Relaxed structures: Ni3Fe

One point defect at a time was put into Ni3Fe: Ni vacancy (site 1 of 2); Ni vacancy (site 2 of 2). The perfect cell has 32 atoms. Its lattice was held, and the atoms relaxed.

A neutral Ni vacancy (site 1 of 2) in Ni3Fe (I4/mmm), 32-atom cell, spin-polarized, relaxed in PBE (VASP):
{"group": "P4/mmm", "cell": {"a": 7.08, "c": 7.083}, "sites": [["Fe", "1a", 0, 0, 0], ["Fe", "1c", 0.5, 0.5, 0], ["Fe", "2f", 0, 0.5, 0], ["Fe", "4k", 0.2445, 0.2445, 0.5], ["Ni", "1d", 0.5, 0.5, 0.5], ["Ni", "2e", 0, 0.5, 0.5], ["Ni", "4j", 0.2502, 0.2502, 0], ["Ni", "8s", 0, 0.2487, 0.2508], ["Ni", "8t", 0.2501, 0.5, 0.2516]]}

A neutral Ni vacancy (site 2 of 2) in Ni3Fe (I4/mmm), 32-atom cell, spin-polarized, relaxed in PBE (VASP):
{"group": "P-4m2", "cell": {"a": 7.08, "c": 7.083}, "sites": [["Fe", "4j", 0, 0.2501, 0.75], ["Fe", "4k", 0.254, 0.5, 0.245], ["Ni", "1a", 0, 0, 0], ["Ni", "1c", 0.5, 0.5, 0.5], ["Ni", "1d", 0, 0, 0.5], ["Ni", "2g", 0, 0.5, 0.4984], ["Ni", "2g", 0, 0.5, 0.9978], ["Ni", "4h", 0.2507, 0.2507, 0], ["Ni", "4i", 0.2507, 0.2507, 0.5], ["Ni", "4j", 0, 0.2509, 0.2499], ["Ni", "4k", 0.2532, 0.5, 0.7527]]}
